Relaxed structures: SrSnO3

In SrSnO3, one O atom in 24 (4-fold site) was replaced by H or Br. All runs used one cell of 40 atoms, in which the atoms and the lattice relaxed.

SrSnO3 (Pnma), relaxed in r2SCAN+rVV10:
{"group": "Pnma", "cell": {"a": 5.711, "b": 8.064, "c": 5.707}, "sites": [["O", "4c", 0.0131, 0.25, 0.0676], ["O", "8d", 0.2175, 0.0355, 0.7172], ["Sn", "4a", 0, 0, 0], ["Sr", "4c", 0.0267, 0.75, 0.4945]]}

H substituting for O (4-fold site) in SrSnO3 (Pnma), 1 in 24, relaxed in r2SCAN:
40
Lattice="-5.7713 0 -5.7477 5.7792 0 -5.7557 0.004 -8.1023 -5.7517" pbc="T T T"
Sr -0.147 -6.071 -14.335
O 1.277 -7.808 -13.123
O 1.266 -4.301 -13.12
O 4.159 -7.792 -12.757
O -1.616 -4.362 -12.753
O -1.628 -7.83 -12.744
O -0.077 -2.026 -11.921
Sr -3.044 -6.094 -11.541
Sr 2.731 -6.06 -11.545
Sn 0.004 -4.045 -11.492
Sn 0.004 -0.006 -11.492
O 0.106 -6.079 -11.101
O 1.637 -3.744 -10.242
O -1.254 -3.719 -9.87
O -1.254 -0.332 -9.87
O -2.803 -6.074 -9.031
O 2.973 -6.079 -9.035
Sr 0.238 -2.026 -8.676
Sn -2.879 -8.094 -8.619
Sn 2.891 -8.076 -8.638
Sr -0.151 -6.082 -8.583
Sn -2.885 -4.078 -8.634
Sn 2.896 -4.059 -8.623
H -2.935 -2.026 -8.304
O 2.847 -2.026 -8.241
O 1.262 -7.853 -7.368
O 1.273 -4.345 -7.371
O -1.632 -4.323 -6.992
O -0.126 -2.026 -6.185
Sn 0.007 -4.042 -5.751
Sn 0.007 -0.009 -5.751
Sr -2.711 -2.026 -5.66
Sr 3.065 -2.026 -5.749
O 0.102 -6.075 -5.35
O 1.616 -3.696 -4.484
O 1.616 -0.356 -4.484
O -4.142 -0.307 -4.487
O -1.27 -3.756 -4.133
O -1.27 -0.295 -4.133
Sr 0.084 -2.026 -2.913

H substituting for O (4-fold site) in SrSnO3 (Pnma), 1 in 24, relaxed in PBEsol:
40
Lattice="-5.779 0 -5.73 5.7861 0 -5.7371 0.0035 -8.0952 -5.7336" pbc="T T T"
Sn 2.903 -8.089 -14.327
Sr -0.184 -6.062 -14.28
O 1.255 -7.763 -13.104
O 1.244 -4.321 -13.105
O -1.659 -7.801 -12.678
O 4.141 -7.753 -12.69
O -1.642 -4.39 -12.686
O -0.102 -2.024 -11.923
Sr -3.086 -6.092 -11.515
Sr 2.696 -6.05 -11.518
Sn 0.002 -4.042 -11.454
Sn 0.002 -0.006 -11.454
O 0.129 -6.074 -11.028
O 1.662 -3.714 -10.235
O -1.235 -3.685 -9.811
O -1.235 -0.363 -9.811
O -2.773 -6.07 -9.042
O 3.009 -6.073 -9.046
Sr 0.268 -2.024 -8.659
Sn 2.894 -8.066 -8.612
Sn -2.889 -4.077 -8.609
Sn 2.899 -4.054 -8.594
Sr -0.188 -6.08 -8.546
H -2.958 -2.024 -8.256
O 2.818 -2.024 -8.169
O 1.241 -7.822 -7.372
O 1.251 -4.379 -7.371
O -1.662 -4.342 -6.945
O -0.152 -2.024 -6.209
Sn 0.006 -4.038 -5.734
Sr 3.107 -2.024 -5.716
Sn 0.006 -0.01 -5.734
Sr -2.678 -2.024 -5.634
O 0.125 -6.068 -5.295
O 1.64 -3.661 -4.49
O 1.64 -0.387 -4.49
O -4.125 -0.334 -4.498
O -1.251 -3.716 -4.097
O -1.251 -0.331 -4.097
Sr 0.13 -2.024 -2.917

H substituting for O (4-fold site) in SrSnO3 (Pnma), 1 in 24, relaxed in r2SCAN+rVV10:
40
Lattice="-5.7525 0 -5.7319 5.7617 0 -5.7412 0.0046 -8.0761 -5.7365" pbc="T T T"
Sr -0.145 -6.052 -14.298
O 1.272 -7.785 -13.091
O 1.26 -4.289 -13.086
O -1.622 -7.801 -12.707
O 4.144 -7.767 -12.722
O -1.613 -4.347 -12.717
O -0.07 -2.019 -11.891
Sr -3.033 -6.073 -11.508
Sr 2.724 -6.042 -11.513
Sn 0.005 -4.033 -11.461
Sn 0.005 -0.005 -11.461
O 0.105 -6.059 -11.069
O 1.637 -3.732 -10.218
O -1.245 -3.705 -9.842
O -1.245 -0.333 -9.842
O -2.796 -6.052 -9.007
O 2.961 -6.062 -9.012
Sr 0.24 -2.019 -8.653
Sn -2.868 -8.067 -8.597
Sn 2.882 -8.054 -8.614
Sr -0.15 -6.062 -8.561
Sn -2.875 -4.06 -8.609
Sn 2.889 -4.047 -8.602
H -2.925 -2.019 -8.278
O 2.843 -2.019 -8.219
O 1.268 -4.33 -7.354
O 1.256 -7.825 -7.349
O -1.627 -4.313 -6.971
O -0.127 -2.019 -6.172
Sn 0.007 -4.029 -5.736
Sr -2.706 -2.019 -5.652
Sr 3.057 -2.019 -5.737
Sn 0.007 -0.009 -5.736
O 0.101 -6.055 -5.333
O 1.613 -3.68 -4.476
O 1.613 -0.358 -4.476
O -4.125 -0.306 -4.477
O -1.263 -3.746 -4.12
O -1.263 -0.292 -4.12
Sr 0.085 -2.019 -2.905

Br substituting for O (4-fold site) in SrSnO3 (Pnma), 1 in 24, relaxed in r2SCAN:
40
Lattice="-5.7605 0 -5.766 5.7547 0 -5.7603 -0.0029 -8.4482 -5.7631" pbc="T T T"
Sr -0.149 -6.345 -14.378
O 1.256 -8.157 -13.156
O 1.268 -4.673 -13.152
O 4.14 -8.166 -12.802
O -1.602 -7.949 -12.843
O -1.618 -4.506 -12.805
O -0.126 -2.112 -11.878
Sr 2.699 -6.37 -11.618
Sr -3.059 -6.303 -11.621
Sn -0.023 -8.42 -11.544
Sn 0.001 -4.248 -11.524
O 0.094 -6.335 -11.13
O 1.583 -3.867 -10.228
O -1.283 -4.008 -9.906
O -1.283 -0.216 -9.906
O -2.802 -6.499 -9.143
O 2.956 -6.173 -9.14
Sn 2.858 -8.1 -8.716
Sn -2.9 -4.572 -8.719
Sr 0.191 -2.112 -8.732
Sr -0.146 -6.327 -8.615
Sn 2.866 -4.198 -8.622
Sn 2.866 -0.026 -8.622
O 2.864 -2.112 -8.301
Br -2.861 -2.112 -8.106
O 1.271 -7.999 -7.389
O 1.259 -4.515 -7.392
O -1.599 -4.723 -7.08
O -0.08 -2.112 -6.139
Sn 0.003 -8.425 -5.761
Sn -0.02 -4.252 -5.781
Sr 3.001 -2.112 -5.711
O 0.097 -6.337 -5.367
Sr -2.649 -2.112 -5.308
O 1.627 -3.991 -4.514
O -4.171 -0.357 -4.468
O 1.627 -0.234 -4.514
O -1.263 -3.893 -4.142
O -1.263 -0.331 -4.142
Sr -0.047 -2.112 -2.873

Br substituting for O (4-fold site) in SrSnO3 (Pnma), 1 in 24, relaxed in PBEsol:
40
Lattice="-5.7638 0 -5.757 5.7553 0 -5.7486 -0.0042 -8.4233 -5.7528" pbc="T T T"
Sr -0.183 -6.318 -14.342
O 1.238 -8.085 -13.145
O 1.252 -4.679 -13.145
O 4.12 -8.098 -12.758
O -1.618 -7.901 -12.814
O -1.639 -4.537 -12.762
O -0.148 -2.106 -11.906
Sr -3.096 -6.293 -11.618
Sr 2.664 -6.342 -11.614
Sn -0.029 -8.396 -11.524
Sn -0.005 -4.231 -11.503
O 0.115 -6.315 -11.072
O 1.588 -3.827 -10.216
O -1.279 -3.941 -9.878
O -1.279 -0.27 -9.878
O -2.77 -6.478 -9.177
O 2.989 -6.157 -9.173
Sn 2.853 -8.081 -8.713
Sn -2.906 -4.554 -8.717
Sr 0.194 -2.106 -8.716
Sr -0.179 -6.317 -8.589
Sn 2.862 -4.189 -8.599
Sn 2.862 -0.023 -8.599
O 2.844 -2.106 -8.249
Br -2.849 -2.106 -8.042
O 1.256 -7.956 -7.393
O 1.242 -4.55 -7.392
O -1.614 -4.734 -7.061
O -0.103 -2.106 -6.159
Sn -0.001 -8.404 -5.75
Sn -0.024 -4.239 -5.772
Sr 3.039 -2.106 -5.685
O 0.119 -6.319 -5.319
Sr -2.625 -2.106 -5.268
O 1.634 -3.926 -4.516
O -4.167 -0.385 -4.468
O 1.634 -0.286 -4.516
O -1.247 -3.857 -4.111
O -1.247 -0.354 -4.111
Sr 0.005 -2.106 -2.893

Br substituting for O (4-fold site) in SrSnO3 (Pnma), 1 in 24, relaxed in r2SCAN+rVV10:
40
Lattice="-5.7421 0 -5.75 5.7372 0 -5.7452 -0.0024 -8.4178 -5.7476" pbc="T T T"
Sr -0.15 -6.322 -14.342
O 1.248 -8.127 -13.124
O 1.26 -4.651 -13.121
O 4.123 -8.134 -12.761
O -1.6 -7.924 -12.805
O -1.617 -4.493 -12.764
O -0.12 -2.104 -11.849
Sr -3.05 -6.283 -11.589
Sr 2.69 -6.344 -11.587
Sn -0.023 -8.391 -11.513
Sn 0.001 -4.231 -11.494
O 0.093 -6.312 -11.1
O 1.583 -3.855 -10.204
O -1.274 -3.989 -9.876
O -1.274 -0.22 -9.876
O -2.794 -6.476 -9.121
O 2.946 -6.151 -9.119
Sn 2.848 -8.073 -8.694
Sn -2.891 -4.553 -8.697
Sr 0.192 -2.104 -8.707
Sr -0.147 -6.305 -8.594
Sn 2.858 -4.182 -8.597
Sn 2.858 -0.027 -8.597
O 2.855 -2.104 -8.275
Br -2.842 -2.104 -8.08
O 1.262 -7.975 -7.373
O 1.25 -4.5 -7.376
O -1.598 -4.703 -7.058
O -0.081 -2.104 -6.123
Sn -0.02 -4.236 -5.766
Sn 0.004 -8.396 -5.746
Sr 2.995 -2.104 -5.696
O 0.096 -6.314 -5.352
Sr -2.638 -2.104 -5.293
O 1.622 -3.968 -4.503
O -4.154 -0.354 -4.459
O 1.622 -0.241 -4.503
O -1.254 -3.882 -4.125
O -1.254 -0.327 -4.125
Sr -0.033 -2.104 -2.87
